Relaxed structures: Sr2Au6Ga3

In Sr2Au6Ga3, one Ga atom in 12 was replaced by Al or Cd. All runs used one cell of 44 atoms, in which the atoms and the lattice relaxed.

Sr2Au6Ga3 (R-3c), relaxed in r2SCAN:
{"group": "R-3c", "cell": {"a": 8.496, "c": 21.862}, "sites": [["Au", "36f", 0.0157, 0.3719, 0.8477], ["Ga", "18e", 0, 0.1905, 0.75], ["Sr", "12c", 0, 0, 0.0898]]}

Sr2Au6Ga3 (R-3c), relaxed in PBEsol:
{"group": "R-3c", "cell": {"a": 8.399, "c": 21.859}, "sites": [["Au", "36f", 0.0168, 0.3723, 0.8487], ["Ga", "18e", 0, 0.1952, 0.75], ["Sr", "12c", 0, 0, 0.0894]]}

Al substituting for Ga in Sr2Au6Ga3 (R-3c), 1 in 12, relaxed in r2SCAN:
{"group": "C2", "cell": {"a": 14.712, "b": 8.502, "c": 15.363, "beta": 108.63}, "sites": [["Al", "2b", 0, 0.8151, 0.5], ["Au", "4c", 0.0229, 0.3173, 0.604], ["Au", "4c", 0.023, 0.8182, 0.1035], ["Au", "4c", 0.0554, 0.9889, 0.6445], ["Au", "4c", 0.057, 0.4887, 0.1465], ["Au", "4c", 0.1124, 0.7958, 0.397], ["Au", "4c", 0.1129, 0.2953, 0.8965], ["Au", "4c", 0.1369, 0.9551, 0.8533], ["Au", "4c", 0.1377, 0.4531, 0.3536], ["Au", "4c", 0.1889, 0.764, 0.6016], ["Au", "4c", 0.1939, 0.2605, 0.1039], ["Au", "4c", 0.2269, 0.4328, 0.6461], ["Au", "4c", 0.2272, 0.9311, 0.1467], ["Ga", "2a", 0, 0.3146, 0], ["Ga", "4c", 0.0942, 0.5294, 0.4996], ["Ga", "4c", 0.0952, 0.0296, 0.0002], ["Ga", "4c", 0.155, 0.7203, 0.2504], ["Ga", "4c", 0.1554, 0.2193, 0.7502], ["Ga", "4c", 0.2494, 0.9345, 0.7495], ["Sr", "4c", 0.0794, 0.6247, 0.7401], ["Sr", "4c", 0.0801, 0.1245, 0.2401], ["Sr", "4c", 0.1699, 0.6246, 0.0098], ["Sr", "4c", 0.1713, 0.1273, 0.5096]]}

Al substituting for Ga in Sr2Au6Ga3 (R-3c), 1 in 12, relaxed in PBEsol:
{"group": "C2", "cell": {"a": 14.54, "b": 8.404, "c": 15.352, "beta": 108.47}, "sites": [["Al", "2b", 0, 0.8191, 0.5], ["Au", "4c", 0.0229, 0.8191, 0.1019], ["Au", "4c", 0.0229, 0.3182, 0.6024], ["Au", "4c", 0.0567, 0.9887, 0.6462], ["Au", "4c", 0.0582, 0.4887, 0.1482], ["Au", "4c", 0.1128, 0.7949, 0.3984], ["Au", "4c", 0.1132, 0.2946, 0.8981], ["Au", "4c", 0.1366, 0.9559, 0.8516], ["Au", "4c", 0.1373, 0.4547, 0.3522], ["Au", "4c", 0.1886, 0.7634, 0.6006], ["Au", "4c", 0.1925, 0.2606, 0.1021], ["Au", "4c", 0.227, 0.4317, 0.6479], ["Au", "4c", 0.2271, 0.9305, 0.1481], ["Ga", "2a", 0, 0.3199, 0], ["Ga", "4c", 0.0967, 0.5271, 0.4997], ["Ga", "4c", 0.0975, 0.0274, 0.9999], ["Ga", "4c", 0.1526, 0.7227, 0.2503], ["Ga", "4c", 0.1531, 0.2216, 0.7504], ["Ga", "4c", 0.2497, 0.9294, 0.7497], ["Sr", "4c", 0.0798, 0.6247, 0.7409], ["Sr", "4c", 0.0802, 0.1246, 0.2408], ["Sr", "4c", 0.1698, 0.6248, 0.0092], ["Sr", "4c", 0.1708, 0.1271, 0.5087]]}

Cd substituting for Ga in Sr2Au6Ga3 (R-3c), 1 in 12, relaxed in r2SCAN:
{"group": "C2", "cell": {"a": 14.781, "b": 8.504, "c": 15.464, "beta": 108.8}, "sites": [["Au", "4c", 0.0218, 0.3222, 0.6022], ["Au", "4c", 0.0238, 0.8184, 0.103], ["Au", "4c", 0.0539, 0.9954, 0.6548], ["Au", "4c", 0.057, 0.488, 0.1455], ["Au", "4c", 0.1122, 0.2957, 0.8969], ["Au", "4c", 0.1151, 0.7967, 0.3913], ["Au", "4c", 0.1367, 0.9536, 0.8562], ["Au", "4c", 0.1384, 0.4548, 0.3515], ["Au", "4c", 0.1943, 0.263, 0.1035], ["Au", "4c", 0.1966, 0.7561, 0.6045], ["Au", "4c", 0.2252, 0.427, 0.6495], ["Au", "4c", 0.2275, 0.9336, 0.1444], ["Cd", "2b", 0, 0.8115, 0.5], ["Ga", "2a", 0, 0.315, 0], ["Ga", "4c", 0.094, 0.032, 0.0003], ["Ga", "4c", 0.1017, 0.5246, 0.4996], ["Ga", "4c", 0.1538, 0.2259, 0.7514], ["Ga", "4c", 0.1561, 0.7168, 0.2467], ["Ga", "4c", 0.2466, 0.9345, 0.7499], ["Sr", "4c", 0.0783, 0.6264, 0.74], ["Sr", "4c", 0.0824, 0.1251, 0.2383], ["Sr", "4c", 0.1682, 0.1214, 0.5113], ["Sr", "4c", 0.1703, 0.6256, 0.0097]]}

Cd substituting for Ga in Sr2Au6Ga3 (R-3c), 1 in 12, relaxed in PBEsol:
{"group": "C2", "cell": {"a": 14.617, "b": 8.393, "c": 15.451, "beta": 108.58}, "sites": [["Au", "4c", 0.0217, 0.3229, 0.6005], ["Au", "4c", 0.0233, 0.8199, 0.1012], ["Au", "4c", 0.0554, 0.9933, 0.6554], ["Au", "4c", 0.0583, 0.4881, 0.1474], ["Au", "4c", 0.1124, 0.2951, 0.8986], ["Au", "4c", 0.1167, 0.795, 0.394], ["Au", "4c", 0.1367, 0.9554, 0.8543], ["Au", "4c", 0.1377, 0.4555, 0.3499], ["Au", "4c", 0.193, 0.2631, 0.1018], ["Au", "4c", 0.1961, 0.7569, 0.6028], ["Au", "4c", 0.2253, 0.4266, 0.6512], ["Au", "4c", 0.2279, 0.9326, 0.1467], ["Cd", "2b", 0, 0.8127, 0.5], ["Ga", "2a", 0, 0.3206, 0], ["Ga", "4c", 0.0969, 0.0292, 0.0005], ["Ga", "4c", 0.1046, 0.5225, 0.4996], ["Ga", "4c", 0.1503, 0.2279, 0.7513], ["Ga", "4c", 0.1534, 0.7207, 0.2468], ["Ga", "4c", 0.2472, 0.9297, 0.7499], ["Sr", "4c", 0.0784, 0.627, 0.7405], ["Sr", "4c", 0.0824, 0.1248, 0.2394], ["Sr", "4c", 0.1674, 0.1211, 0.5106], ["Sr", "4c", 0.1701, 0.6261, 0.0089]]}
